Monoclinic CoAu2Ag from first principles

The starting structure is that of PdAu (R-3m), with Pd replaced by equal parts of Co and Ag in one ordered arrangement.

Method
The geometry is from PBEsol (VASP, 450 eV cutoff) under symmetry constraints. Single-point runs followed with all-electron revPBE (FLEUR). Values from the machine-learned potential PET-OMat-S follow a separate relaxation.

Computing times, on virtual CPUs of a shared server
Method | k-points | One run
PBEsol (VASP) | 14×14×8 | not given
revPBE (FLEUR) | 14×14×8 | 21 min on 4 CPUs
PET-OMat-S | n/a | under 1 s on 1 CPU
One run is the wall time to compute the 4-atom cell from scratch, at fixed geometry with those k-points, plus any analysis of its bands, orbitals and charges, which differs between methods.

The density of states is a broadened average over interpolated bands, and can be 20% or more from the value at the Fermi level itself. The Fermi velocity is from interpolated bands, which at times puts it 10 to 20% too low. Bulk CoAu2Ag was computed with parallel spins. At its relaxed geometry under PBEsol, one antiparallel start ends about 160 meV per magnetic atom higher, and no other order was tried.

Structure
The crystal is monoclinic (C2/m). Its primitive cell in fractional coordinates:
a, b, c = 4.769, 4.769, 4.987 Å; α, β, γ = 100.27°, 100.27°, 33.75°
Co 0 0 0.5
Ag 0.5 0.5 0
Au 0.7406 0.7406 0.7394
Au 0.2594 0.2594 0.2606

Properties
Property | PBEsol | PET-OMat-S | revPBE
Formation energy (eV/atom) | 0.226 | 0.207 | n/a
Spin moment per atom (μB) | 0.43 | n/a | 0.44
Volume per atom (Å³) | 15.48 | 16.43 | n/a
Bulk modulus (GPa) | n/a | 119 | n/a
Density of states at E_F (states/eV per atom) | 1.02 | n/a | 0.89
Mean Fermi velocity (10⁵ m/s) | 2.8 | n/a | 3.1

It has no band gap in PBEsol, and the states at the Fermi level are mainly Co d. The force field EAM disagrees on the bulk modulus, giving 166 GPa.

Stability
At 0 K, PET-OMat-S finds it unstable, with imaginary vibration in a supercell of 32 atoms (down to 39i cm⁻¹). In PBEsol it is unstable against its elements.